Relaxed structures: Sr2Cu3O5

Films of Sr2Cu3O5 with (100) faces were cut to different thicknesses. Each has the bulk's composition, and bare surfaces. The in-plane lattice was held at the bulk's, and all atoms relaxed.

Sr2Cu3O5 (Cmmm), relaxed in r2SCAN+D3(BJ):
{"group": "Cmmm", "cell": {"a": 3.903, "b": 19.284, "c": 3.44}, "sites": [["Cu", "2c", 0, 0.5, 0.5], ["Cu", "4j", 0, 0.3007, 0.5], ["O", "2d", 0, 0, 0.5], ["O", "4j", 0, 0.203, 0.5], ["O", "4j", 0, 0.3984, 0.5], ["Sr", "4i", 0, 0.1011, 0]]}

The (100) surface of Sr2Cu3O5 (Cmmm), 3.9 Å film, relaxed in r2SCAN:
20
Lattice="19.329 0 0 0 3.4732 0 0 0 14.9495" pbc="T T F"
O 9.664 1.737 6.094
Sr 7.611 0 6.321
Sr 11.718 0 6.321
O 5.607 1.737 6.316
O 13.722 1.737 6.316
Cu 3.808 1.737 6.713
Cu 15.521 1.737 6.713
O 1.909 1.737 6.914
O 17.42 1.737 6.914
Cu 0 1.737 6.967
O 7.755 1.737 8.035
Cu 9.664 1.737 7.983
O 11.574 1.737 8.035
Cu 5.857 1.737 8.237
Cu 13.472 1.737 8.237
Sr 2.053 0 8.629
Sr 17.276 0 8.629
O 4.058 1.737 8.633
O 15.271 1.737 8.633
O 0 1.737 8.855

The (100) surface of Sr2Cu3O5 (Cmmm), 3.9 Å film, relaxed in PBEsol:
20
Lattice="19.2288 0 0 0 3.4517 0 0 0 14.9495" pbc="T T F"
O 9.614 1.726 6.106
Sr 7.58 0 6.347
Sr 11.649 0 6.347
O 5.588 1.726 6.322
O 13.641 1.726 6.322
Cu 3.791 1.726 6.708
Cu 15.438 1.726 6.708
O 1.903 1.726 6.897
O 17.326 1.726 6.897
Cu 0 1.726 6.959
Cu 9.614 1.726 7.991
O 7.712 1.726 8.052
O 11.517 1.726 8.052
Cu 5.824 1.726 8.242
Cu 13.405 1.726 8.242
Sr 2.034 0 8.602
Sr 17.194 0 8.602
O 4.026 1.726 8.628
O 15.203 1.726 8.628
O 0 1.726 8.844

The (100) surface of Sr2Cu3O5 (Cmmm), 3.9 Å film, relaxed in r2SCAN+D3(BJ):
20
Lattice="19.2842 0 0 0 3.4397 0 0 0 14.9495" pbc="T T F"
O 9.642 1.72 6.095
Sr 7.596 0 6.312
Sr 11.688 0 6.312
O 5.595 1.72 6.316
O 13.689 1.72 6.316
Cu 3.798 1.72 6.711
Cu 15.486 1.72 6.711
O 1.904 1.72 6.91
O 17.38 1.72 6.91
Cu 0 1.72 6.962
O 7.738 1.72 8.04
Cu 9.642 1.72 7.988
O 11.546 1.72 8.04
Cu 5.844 1.72 8.239
Cu 13.441 1.72 8.239
Sr 2.046 0 8.637
Sr 17.238 0 8.637
O 4.047 1.72 8.634
O 15.238 1.72 8.634
O 0 1.72 8.855

The (100) surface of Sr2Cu3O5 (Cmmm), 5.8 Å film, relaxed in r2SCAN:
30
Lattice="19.329 0 0 0 3.4732 0 0 0 16.899" pbc="T T F"
O 1.87 1.737 6.443
O 17.459 1.737 6.443
Cu 0 1.737 6.527
Cu 3.712 1.737 6.487
Cu 15.617 1.737 6.487
Sr 7.62 0 6.598
Sr 11.708 0 6.598
O 5.622 1.737 6.578
O 9.664 1.737 6.564
O 13.707 1.737 6.578
Sr 1.904 0 8.449
Sr 17.425 0 8.449
O 0 1.737 8.449
O 3.792 1.737 8.449
Cu 5.643 1.737 8.449
O 7.506 1.737 8.449
Cu 9.664 1.737 8.449
O 11.823 1.737 8.449
Cu 13.686 1.737 8.449
O 15.537 1.737 8.449
Sr 7.62 0 10.301
Sr 11.708 0 10.301
O 5.622 1.737 10.321
O 9.664 1.737 10.335
O 13.707 1.737 10.321
Cu 0 1.737 10.372
Cu 3.712 1.737 10.412
Cu 15.617 1.737 10.412
O 1.87 1.737 10.456
O 17.459 1.737 10.456

The (100) surface of Sr2Cu3O5 (Cmmm), 5.8 Å film, relaxed in PBEsol:
30
Lattice="19.2288 0 0 0 3.4517 0 0 0 16.899" pbc="T T F"
O 1.855 1.726 6.438
O 17.374 1.726 6.438
Cu 0 1.726 6.521
Cu 3.691 1.726 6.477
Cu 15.538 1.726 6.477
Sr 7.579 0 6.619
Sr 11.649 0 6.619
O 5.588 1.726 6.575
O 9.614 1.726 6.571
O 13.641 1.726 6.575
Sr 1.892 0 8.449
Sr 17.337 0 8.449
O 0 1.726 8.449
O 3.751 1.726 8.449
Cu 5.603 1.726 8.449
O 7.47 1.726 8.449
Cu 9.614 1.726 8.449
O 11.759 1.726 8.449
Cu 13.626 1.726 8.449
O 15.478 1.726 8.449
Sr 7.579 0 10.28
Sr 11.649 0 10.28
O 5.588 1.726 10.324
O 9.614 1.726 10.328
O 13.641 1.726 10.324
Cu 0 1.726 10.378
Cu 3.691 1.726 10.422
Cu 15.538 1.726 10.422
O 1.855 1.726 10.461
O 17.374 1.726 10.461

The (100) surface of Sr2Cu3O5 (Cmmm), 5.8 Å film, relaxed in r2SCAN+D3(BJ):
30
Lattice="19.2842 0 0 0 3.4397 0 0 0 16.899" pbc="T T F"
O 1.867 1.72 6.44
O 17.417 1.72 6.44
Cu 0 1.72 6.526
Cu 3.707 1.72 6.488
Cu 15.577 1.72 6.488
Sr 7.606 0 6.593
Sr 11.678 0 6.593
O 5.614 1.72 6.578
O 9.642 1.72 6.562
O 13.671 1.72 6.578
Sr 1.9 0 8.449
Sr 17.384 0 8.449
O 0 1.72 8.449
O 3.786 1.72 8.449
Cu 5.635 1.72 8.449
O 7.498 1.72 8.449
Cu 9.642 1.72 8.449
O 11.786 1.72 8.449
Cu 13.649 1.72 8.449
O 15.498 1.72 8.449
Sr 7.606 0 10.306
Sr 11.678 0 10.306
O 5.614 1.72 10.321
O 9.642 1.72 10.337
O 13.671 1.72 10.321
Cu 0 1.72 10.373
Cu 3.707 1.72 10.411
Cu 15.577 1.72 10.411
O 1.867 1.72 10.459
O 17.417 1.72 10.459

The (100) surface of Sr2Cu3O5 (Cmmm), 7.8 Å film, relaxed in r2SCAN:
40
Lattice="19.329 0 0 0 3.4732 0 0 0 18.8484" pbc="T T F"
O 9.664 1.737 6.345
Sr 7.609 0 6.444
Sr 11.719 0 6.444
Cu 3.685 1.737 6.403
Cu 15.644 1.737 6.403
O 5.544 1.737 6.489
O 13.785 1.737 6.489
Cu 0 1.737 6.552
O 1.848 1.737 6.566
O 17.481 1.737 6.566
O 7.616 1.737 8.221
Cu 9.664 1.737 8.236
O 11.713 1.737 8.221
Cu 5.711 1.737 8.347
Cu 13.618 1.737 8.347
Sr 1.94 0 8.478
Sr 17.389 0 8.478
O 3.863 1.737 8.647
O 15.466 1.737 8.647
O 0 1.737 8.759
O 9.664 1.737 10.089
O 5.801 1.737 10.201
O 13.528 1.737 10.201
Sr 7.725 0 10.37
Sr 11.604 0 10.37
Cu 3.954 1.737 10.501
Cu 15.375 1.737 10.501
Cu 0 1.737 10.612
O 2.048 1.737 10.627
O 17.281 1.737 10.627
O 7.816 1.737 12.282
Cu 9.664 1.737 12.296
O 11.513 1.737 12.282
Sr 2.055 0 12.404
Sr 17.274 0 12.404
O 4.121 1.737 12.36
Cu 5.979 1.737 12.445
Cu 13.35 1.737 12.445
O 15.208 1.737 12.36
O 0 1.737 12.503

The (100) surface of Sr2Cu3O5 (Cmmm), 7.8 Å film, relaxed in PBEsol:
40
Lattice="19.2288 0 0 0 3.4517 0 0 0 18.8484" pbc="T T F"
O 9.614 1.726 6.313
Sr 7.574 0 6.442
Sr 11.655 0 6.442
Cu 3.636 1.726 6.397
Cu 15.593 1.726 6.397
Cu 0 1.726 6.513
O 5.473 1.726 6.474
O 13.756 1.726 6.474
O 1.821 1.726 6.564
O 17.408 1.726 6.564
O 7.564 1.726 8.182
Cu 9.614 1.726 8.193
O 11.665 1.726 8.182
Cu 5.663 1.726 8.329
Cu 13.566 1.726 8.329
Sr 1.912 0 8.518
Sr 17.317 0 8.518
O 3.817 1.726 8.67
O 15.412 1.726 8.67
O 0 1.726 8.814
O 9.614 1.726 10.034
O 5.797 1.726 10.178
O 13.432 1.726 10.178
Sr 7.702 0 10.33
Sr 11.526 0 10.33
Cu 3.952 1.726 10.519
Cu 15.277 1.726 10.519
Cu 0 1.726 10.655
O 2.051 1.726 10.666
O 17.178 1.726 10.666
O 7.793 1.726 12.284
Cu 9.614 1.726 12.335
O 11.435 1.726 12.284
Sr 2.041 0 12.406
Sr 17.188 0 12.406
O 4.142 1.726 12.374
O 15.087 1.726 12.374
O 0 1.726 12.536
Cu 5.978 1.726 12.451
Cu 13.251 1.726 12.451

The (100) surface of Sr2Cu3O5 (Cmmm), 7.8 Å film, relaxed in r2SCAN+D3(BJ):
40
Lattice="19.2842 0 0 0 3.4397 0 0 0 18.8484" pbc="T T F"
O 9.642 1.72 6.346
Sr 7.593 0 6.442
Sr 11.691 0 6.442
Cu 3.679 1.72 6.408
Cu 15.605 1.72 6.408
Cu 0 1.72 6.545
O 5.536 1.72 6.491
O 13.748 1.72 6.491
O 1.844 1.72 6.563
O 17.44 1.72 6.563
O 7.602 1.72 8.228
Cu 9.642 1.72 8.238
O 11.682 1.72 8.228
Cu 5.7 1.72 8.35
Cu 13.584 1.72 8.35
Sr 1.933 0 8.483
Sr 17.352 0 8.483
O 3.855 1.72 8.645
O 15.429 1.72 8.645
O 0 1.72 8.758
O 9.642 1.72 10.09
O 5.787 1.72 10.203
O 13.497 1.72 10.203
Sr 7.709 0 10.366
Sr 11.575 0 10.366
Cu 3.942 1.72 10.498
Cu 15.342 1.72 10.498
Cu 0 1.72 10.61
O 2.04 1.72 10.621
O 17.244 1.72 10.621
O 7.798 1.72 12.286
Cu 9.642 1.72 12.303
O 11.487 1.72 12.286
Sr 2.049 0 12.407
Sr 17.235 0 12.407
O 4.106 1.72 12.357
Cu 5.963 1.72 12.441
Cu 13.321 1.72 12.441
O 15.178 1.72 12.357
O 0 1.72 12.502
